TaTiCN (P3m1)

This crystal was built from TaMoCN (P3m1; itself made from TaN by substitution) by replacing Mo by Ti.

Structure relaxed by PBE in the program GPAW. Relaxed separately: the machine-learned potential PET-OMAD-S.

Computing times, on virtual CPUs of a shared server
Method | k-points | One run
PBE (GPAW) | 14×14×6 | 2.3 min on 2 CPUs
PET-OMAD-S | n/a | under 1 s on 1 CPU
One run is the wall time to compute the 4-atom cell from scratch, at fixed geometry with those k-points, plus any analysis of its bands, orbitals and charges, which differs between methods.

The density of states is a broadened average over interpolated bands, and can be 20% or more from the value at the Fermi level itself. In a related crystal, the mean Fermi velocity still moved on a denser k-mesh. The formation energy's elemental references include diamond-cubic C. The Fermi velocity is from interpolated bands, which at times puts it 10 to 20% too low.

The crystal is trigonal (P3m1). Its primitive cell in fractional coordinates:
a, b, c = 3.061, 3.061, 5.395 Å; α, β, γ = 90°, 90°, 120°
C 0 0 0.7456
N 0.6667 0.3333 0.2555
Ti 0.3333 0.6667 0.5016
Ta 0.3333 0.6667 0.9974

Property | PBE | PET-OMAD-S
Formation energy (eV/atom) | −0.808 | −0.952
Volume per atom (Å³) | 10.95 | 10.55
Bulk modulus (GPa) | n/a | 275
Density of states at E_F (states/eV per atom) | 0.43 | n/a
Mean Fermi velocity (10⁵ m/s) | 3.7 | n/a

It has no band gap in PBE, and the states at the Fermi level are mainly Ti d and Ta d.

At 0 K, PET-OMAD-S finds no imaginary vibration in a supercell of 32 atoms.